Relaxed structures: Cr3TaCN3

In Cr3TaCN3, one C atom in 4 was replaced by B, Si or P. All runs used one cell of 32 atoms, in which the atoms and the lattice relaxed.

Cr3TaCN3 (P3m1), relaxed in LDA (our DFT code):
{"group": "P3m1", "cell": {"a": 2.741, "c": 10.484}, "sites": [["C", "1b", "1/3", "2/3", 0.3947], ["Cr", "1c", "2/3", "1/3", 0.5111], ["Cr", "1c", "2/3", "1/3", 0.7508], ["Cr", "1c", "2/3", "1/3", 0.9879], ["N", "1a", 0, 0, 0.634], ["N", "1a", 0, 0, 0.8684], ["N", "1b", "1/3", "2/3", 0.1055], ["Ta", "1c", "2/3", "1/3", 0.2477]]}

B substituting for C in Cr3TaCN3 (P3m1), 1 in 4, relaxed in PBEsol (VASP):
{"group": "P3m1", "cell": {"a": 5.527, "c": 10.618}, "sites": [["B", "1a", 0, 0, 0.397], ["C", "3d", 0.5004, 0.0008, 0.3944], ["Cr", "1b", "1/3", "2/3", 0.5103], ["Cr", "1b", "1/3", "2/3", 0.7507], ["Cr", "1b", "1/3", "2/3", 0.9873], ["Cr", "3d", 0.3314, 0.1657, 0.7515], ["Cr", "3d", 0.3324, 0.1662, 0.9872], ["Cr", "3d", 0.347, 0.1735, 0.5136], ["N", "1a", 0, 0, 0.1048], ["N", "1c", "2/3", "1/3", 0.6349], ["N", "1c", "2/3", "1/3", 0.8684], ["N", "3d", 0.001, 0.5005, 0.1045], ["N", "3d", 0.1667, 0.3333, 0.6348], ["N", "3d", 0.1667, 0.3334, 0.8685], ["Ta", "1b", "1/3", "2/3", 0.2474], ["Ta", "3d", 0.3347, 0.1674, 0.2452]]}

B substituting for C in Cr3TaCN3 (P3m1), 1 in 4, relaxed in LDA (our DFT code):
{"group": "P3m1", "cell": {"a": 5.484, "c": 10.54}, "sites": [["B", "1a", 0, 0, 0.3973], ["C", "3d", 0.5004, 0.0008, 0.3945], ["Cr", "1b", "1/3", "2/3", 0.5107], ["Cr", "1b", "1/3", "2/3", 0.7507], ["Cr", "1b", "1/3", "2/3", 0.9872], ["Cr", "3d", 0.3315, 0.1657, 0.7515], ["Cr", "3d", 0.332, 0.166, 0.9871], ["Cr", "3d", 0.3471, 0.1735, 0.5139], ["N", "1a", 0, 0, 0.1046], ["N", "1c", "2/3", "1/3", 0.6352], ["N", "1c", "2/3", "1/3", 0.8685], ["N", "3d", 0.001, 0.5005, 0.1041], ["N", "3d", 0.1667, 0.3333, 0.6348], ["N", "3d", 0.1667, 0.3334, 0.8684], ["Ta", "1b", "1/3", "2/3", 0.2473], ["Ta", "3d", 0.3348, 0.1674, 0.2452]]}

B substituting for C in Cr3TaCN3 (P3m1), 1 in 4, relaxed in r2SCAN (our DFT code):
{"group": "P3m1", "cell": {"a": 5.569, "c": 10.629}, "sites": [["B", "1a", 0, 0, 0.3967], ["C", "3d", 0.5005, 0.0009, 0.3945], ["Cr", "1b", "1/3", "2/3", 0.5102], ["Cr", "1b", "1/3", "2/3", 0.7509], ["Cr", "1b", "1/3", "2/3", 0.9879], ["Cr", "3d", 0.3314, 0.1657, 0.9876], ["Cr", "3d", 0.3317, 0.1659, 0.7516], ["Cr", "3d", 0.3459, 0.173, 0.5131], ["N", "1a", 0, 0, 0.1048], ["N", "1c", "2/3", "1/3", 0.6341], ["N", "1c", "2/3", "1/3", 0.8681], ["N", "3d", 0.001, 0.5005, 0.1047], ["N", "3d", 0.1667, 0.3334, 0.8683], ["N", "3d", 0.1668, 0.3335, 0.6346], ["Ta", "1b", "1/3", "2/3", 0.2477], ["Ta", "3d", 0.3347, 0.1674, 0.2455]]}

Si substituting for C in Cr3TaCN3 (P3m1), 1 in 4, relaxed in PBEsol (VASP):
{"group": "P3m1", "cell": {"a": 5.567, "c": 10.749}, "sites": [["C", "3d", 0.5013, 0.0026, 0.3947], ["Cr", "1b", "1/3", "2/3", 0.5111], ["Cr", "1b", "1/3", "2/3", 0.7518], ["Cr", "1b", "1/3", "2/3", 0.9867], ["Cr", "3d", 0.3211, 0.1605, 0.9843], ["Cr", "3d", 0.3291, 0.1646, 0.7526], ["Cr", "3d", 0.372, 0.186, 0.5195], ["N", "1a", 0, 0, 0.1032], ["N", "1c", "2/3", "1/3", 0.6429], ["N", "1c", "2/3", "1/3", 0.8724], ["N", "3d", 0.0053, 0.5026, 0.1015], ["N", "3d", 0.1665, 0.333, 0.868], ["N", "3d", 0.1679, 0.3358, 0.6377], ["Si", "1a", 0, 0, 0.4006], ["Ta", "1b", "1/3", "2/3", 0.2482], ["Ta", "3d", 0.3413, 0.1706, 0.2361]]}

Si substituting for C in Cr3TaCN3 (P3m1), 1 in 4, relaxed in LDA (our DFT code):
{"group": "P3m1", "cell": {"a": 5.522, "c": 10.672}, "sites": [["C", "3d", 0.5012, 0.0025, 0.3949], ["Cr", "1b", "1/3", "2/3", 0.5115], ["Cr", "1b", "1/3", "2/3", 0.7518], ["Cr", "1b", "1/3", "2/3", 0.9863], ["Cr", "3d", 0.3243, 0.1621, 0.9843], ["Cr", "3d", 0.329, 0.1645, 0.7527], ["Cr", "3d", 0.3715, 0.1857, 0.5199], ["N", "1a", 0, 0, 0.1026], ["N", "1c", "2/3", "1/3", 0.6429], ["N", "1c", "2/3", "1/3", 0.8717], ["N", "3d", 0.005, 0.5025, 0.1011], ["N", "3d", 0.1665, 0.3329, 0.8682], ["N", "3d", 0.1679, 0.3357, 0.6377], ["Si", "1a", 0, 0, 0.4006], ["Ta", "1b", "1/3", "2/3", 0.248], ["Ta", "3d", 0.3412, 0.1706, 0.2361]]}

Si substituting for C in Cr3TaCN3 (P3m1), 1 in 4, relaxed in r2SCAN (our DFT code):
{"group": "P3m1", "cell": {"a": 5.616, "c": 10.748}, "sites": [["C", "3d", 0.5013, 0.0026, 0.3946], ["Cr", "1b", "1/3", "2/3", 0.5119], ["Cr", "1b", "1/3", "2/3", 0.7524], ["Cr", "1b", "1/3", "2/3", 0.9878], ["Cr", "3d", 0.3183, 0.1592, 0.9846], ["Cr", "3d", 0.3294, 0.1647, 0.7522], ["Cr", "3d", 0.3752, 0.1876, 0.5174], ["N", "1a", 0, 0, 0.1038], ["N", "1c", "2/3", "1/3", 0.6427], ["N", "1c", "2/3", "1/3", 0.8721], ["N", "3d", 0.0053, 0.5026, 0.1021], ["N", "3d", 0.1665, 0.3329, 0.8679], ["N", "3d", 0.1686, 0.3372, 0.6374], ["Si", "1a", 0, 0, 0.401], ["Ta", "1b", "1/3", "2/3", 0.2485], ["Ta", "3d", 0.3414, 0.1707, 0.2369]]}

P substituting for C in Cr3TaCN3 (P3m1), 1 in 4, spin-polarized, relaxed in PBEsol (VASP):
{"group": "P3m1", "cell": {"a": 5.588, "c": 10.66}, "sites": [["C", "3d", 0.5011, 0.0022, 0.3931], ["Cr", "1b", "1/3", "2/3", 0.5121], ["Cr", "1b", "1/3", "2/3", 0.752], ["Cr", "1b", "1/3", "2/3", 0.9882], ["Cr", "3d", 0.3162, 0.1581, 0.9851], ["Cr", "3d", 0.33, 0.165, 0.7511], ["Cr", "3d", 0.3762, 0.1881, 0.5149], ["N", "1a", 0, 0, 0.1062], ["N", "1c", "2/3", "1/3", 0.6435], ["N", "1c", "2/3", "1/3", 0.8754], ["N", "3d", 0.0046, 0.5023, 0.1034], ["N", "3d", 0.1663, 0.3325, 0.8677], ["N", "3d", 0.1685, 0.3371, 0.6361], ["P", "1a", 0, 0, 0.4026], ["Ta", "1b", "1/3", "2/3", 0.2481], ["Ta", "3d", 0.3401, 0.1701, 0.2392]]}

P substituting for C in Cr3TaCN3 (P3m1), 1 in 4, spin-polarized, relaxed in LDA (our DFT code):
{"group": "P3m1", "cell": {"a": 5.54, "c": 10.586}, "sites": [["C", "3d", 0.501, 0.0021, 0.3934], ["Cr", "1b", "1/3", "2/3", 0.5125], ["Cr", "1b", "1/3", "2/3", 0.7521], ["Cr", "1b", "1/3", "2/3", 0.9877], ["Cr", "3d", 0.3176, 0.1588, 0.9851], ["Cr", "3d", 0.3303, 0.1651, 0.7514], ["Cr", "3d", 0.3753, 0.1877, 0.5155], ["N", "1a", 0, 0, 0.1056], ["N", "1c", "2/3", "1/3", 0.6437], ["N", "1c", "2/3", "1/3", 0.8748], ["N", "3d", 0.0047, 0.5023, 0.1027], ["N", "3d", 0.1664, 0.3328, 0.8677], ["N", "3d", 0.1684, 0.3368, 0.6362], ["P", "1a", 0, 0, 0.4025], ["Ta", "1b", "1/3", "2/3", 0.2479], ["Ta", "3d", 0.3402, 0.1701, 0.2391]]}
